Relaxed structures: PbSe

In PbSe, a fraction x of the Pb atoms was replaced by Cd. Every composition used one cell of 8 atoms with 4 of these sites, and the atoms and the lattice relaxed.

CdPbSe2 (P4/mmm), relaxed in PBE (VASP):
{"group": "P4/mmm", "cell": {"a": 4.244, "c": 5.987}, "sites": [["Cd", "1a", 0, 0, 0], ["Pb", "1d", 0.5, 0.5, 0.5], ["Se", "1b", 0, 0, 0.5], ["Se", "1c", 0.5, 0.5, 0]]}
